Relaxed structures: HfTiN

Films of HfTiN with (100) faces were cut to different thicknesses. Each has the bulk's composition, and bare surfaces. Indices refer to the conventional cell of the ordered crystal (Cmmm). The in-plane lattice was held at the bulk's, and all atoms relaxed.

The (100) surface of HfTiN (Cmmm), 7.0 Å film, relaxed in PBEsol (Quantum ESPRESSO):
12
Lattice="7.4884 0 0 0 3.1211 0 0 0 19.2464" pbc="T T F"
Ti 0 0 6.634
N 3.744 0 7.832
N 0 1.561 7.867
Hf 2.224 1.561 7.907
Hf 5.264 1.561 7.907
Ti 0 0 9.257
Ti 3.744 0 9.989
Hf 1.52 1.561 11.34
Hf 5.968 1.561 11.34
N 0 0 11.414
N 3.744 1.561 11.379
Ti 3.744 0 12.612
